Computed properties of GePb3C3Sn (Amm2)

This crystal was modelled from GeSi3C3Sn (Amm2; itself made from SiC by substitution) by replacing Si by Pb.

The geometry is from r2SCAN (our DFT code, 500 eV cutoff) under symmetry constraints. Values from the hybrid HSE06 (our DFT code), PBEsol (our DFT code) and the machine-learned potential PET-OMat-S follow a separate relaxation.

Computing times, on virtual CPUs of a shared AMD EPYC server
Method | k-points | One run
r2SCAN (our DFT code) | 11×6×6 | 2 min on 1 CPU
r2SCAN (VASP) | 11×6×6 | not given
PBEsol (our DFT code) | 11×6×6 | 71 s on 1 CPU
SCAN (VASP) | 11×6×6 | not given
HSE06 (our DFT code) | 9×5×5 | 78 s on 4 CPUs
HISS (our DFT code) | 9×5×5 | 78 s on 4 CPUs
PET-OMat-S | n/a | under 1 s on 1 CPU
One run is the wall time to compute the 8-atom cell from scratch, at fixed geometry with those k-points, plus any analysis of its bands, orbitals and charges, which differs between methods.

The formation energy's elemental references include diamond-cubic C. HSE06 tends to make a metal's bands too wide and its moments too large, so a GGA is often nearer to measurement. The density of states is a broadened average over interpolated bands, and can be 20% or more from the value at the Fermi level itself.

The crystal is orthorhombic (Amm2). Its primitive cell in extended XYZ format, in Å:
8
Lattice="3.8379 0 0 0 3.9174 5.593 0 -3.9174 5.593" pbc="T T T"
C 1.919 -1.899 2.839
C 1.919 1.899 2.839
C 0 0 5.514
Pb 0 -1.804 7.088
Pb 0 1.804 7.088
Pb 1.919 0 9.533
Ge 0 0 0.043
Sn 1.919 0 4.208

Property | r2SCAN | HSE06 | PBEsol | PET-OMat-S
Formation energy (eV/atom) | 1.150 | 1.271 | 1.217 | 1.179
Volume per atom (Å³) | 21.02 | 20.65 | 20.73 | 21.70
Bulk modulus (GPa) | n/a | n/a | 77 | 65
Density of states at E_F (states/eV per atom) | 0.15 | 0.09 | 0.18 | n/a
Shear modulus (GPa) | n/a | n/a | 31 | 35
Debye temperature from elasticity (K) | n/a | n/a | 233 | 247
Highest phonon at Γ (cm⁻¹) | 479 | n/a | 468 | 450

It has no band gap in r2SCAN. It has none in HSE06 or HISS either. The hybrid HISS in our DFT code disagrees on the shear modulus, giving 53 GPa.

At 0 K, r2SCAN finds no imaginary vibration at the zone centre. In r2SCAN it is unstable against its elements.